Relaxed structures: Ga4TeSeS2

Biaxial strain was applied to Ga4TeSeS2 in the (0001) plane. Positive strain is tensile. Indices refer to the conventional cell of the ordered crystal (P3m1). The atoms and the rest of the lattice relaxed, so that the only stress is the imposed one.

Ga4TeSeS2 (P3m1), -0.8% biaxial strain in the (0001) plane, relaxed in PBE+D3(BJ) (GPAW):
{"group": "P3m1", "cell": {"a": 3.747, "c": 31.647}, "sites": [["Ga", "1b", "1/3", "2/3", 0.0379], ["Ga", "1b", "1/3", "2/3", 0.4718], ["Ga", "1b", "1/3", "2/3", 0.5489], ["Ga", "1b", "1/3", "2/3", 0.9603], ["Ga", "1c", "2/3", "1/3", 0.1973], ["Ga", "1c", "2/3", "1/3", 0.2746], ["Ga", "1c", "2/3", "1/3", 0.7158], ["Ga", "1c", "2/3", "1/3", 0.7935], ["S", "1a", 0, 0, 0.0703], ["S", "1b", "1/3", "2/3", 0.1648], ["S", "1b", "1/3", "2/3", 0.6833], ["S", "1b", "1/3", "2/3", 0.826], ["Se", "1a", 0, 0, 0.5868], ["Se", "1a", 0, 0, 0.9224], ["Te", "1a", 0, 0, 0.4263], ["Te", "1b", "1/3", "2/3", 0.32]]}

Ga4TeSeS2 (P3m1), +0.8% biaxial strain in the (0001) plane, relaxed in PBE+D3(BJ) (GPAW):
{"group": "P3m1", "cell": {"a": 3.807, "c": 31.316}, "sites": [["Ga", "1b", "1/3", "2/3", 0.0384], ["Ga", "1b", "1/3", "2/3", 0.4715], ["Ga", "1b", "1/3", "2/3", 0.5495], ["Ga", "1b", "1/3", "2/3", 0.9599], ["Ga", "1c", "2/3", "1/3", 0.1966], ["Ga", "1c", "2/3", "1/3", 0.2747], ["Ga", "1c", "2/3", "1/3", 0.7154], ["Ga", "1c", "2/3", "1/3", 0.794], ["S", "1a", 0, 0, 0.0701], ["S", "1b", "1/3", "2/3", 0.1648], ["S", "1b", "1/3", "2/3", 0.6836], ["S", "1b", "1/3", "2/3", 0.8258], ["Se", "1a", 0, 0, 0.5868], ["Se", "1a", 0, 0, 0.9226], ["Te", "1a", 0, 0, 0.4265], ["Te", "1b", "1/3", "2/3", 0.3197]]}

Ga4TeSeS2 (P3m1), +1.6% biaxial strain in the (0001) plane, relaxed in PBE+D3(BJ) (GPAW):
{"group": "P3m1", "cell": {"a": 3.837, "c": 31.139}, "sites": [["Ga", "1b", "1/3", "2/3", 0.0387], ["Ga", "1b", "1/3", "2/3", 0.4714], ["Ga", "1b", "1/3", "2/3", 0.5498], ["Ga", "1b", "1/3", "2/3", 0.9597], ["Ga", "1c", "2/3", "1/3", 0.1962], ["Ga", "1c", "2/3", "1/3", 0.2748], ["Ga", "1c", "2/3", "1/3", 0.7152], ["Ga", "1c", "2/3", "1/3", 0.7943], ["S", "1a", 0, 0, 0.0701], ["S", "1b", "1/3", "2/3", 0.1648], ["S", "1b", "1/3", "2/3", 0.6837], ["S", "1b", "1/3", "2/3", 0.8257], ["Se", "1a", 0, 0, 0.5869], ["Se", "1a", 0, 0, 0.9227], ["Te", "1a", 0, 0, 0.4265], ["Te", "1b", "1/3", "2/3", 0.3196]]}

Ga4TeSeS2 (P3m1), +1.6% biaxial strain in the (0001) plane, other dimensions held, relaxed in PBE+D3(BJ) (GPAW):
{"group": "P3m1", "cell": {"a": 3.837, "c": 31.482}, "sites": [["Ga", "1b", "1/3", "2/3", 0.0383], ["Ga", "1b", "1/3", "2/3", 0.4715], ["Ga", "1b", "1/3", "2/3", 0.5493], ["Ga", "1b", "1/3", "2/3", 0.96], ["Ga", "1c", "2/3", "1/3", 0.1968], ["Ga", "1c", "2/3", "1/3", 0.2748], ["Ga", "1c", "2/3", "1/3", 0.7155], ["Ga", "1c", "2/3", "1/3", 0.7939], ["S", "1a", 0, 0, 0.0694], ["S", "1b", "1/3", "2/3", 0.1656], ["S", "1b", "1/3", "2/3", 0.6843], ["S", "1b", "1/3", "2/3", 0.8251], ["Se", "1a", 0, 0, 0.586], ["Se", "1a", 0, 0, 0.9233], ["Te", "1a", 0, 0, 0.4271], ["Te", "1b", "1/3", "2/3", 0.3191]]}
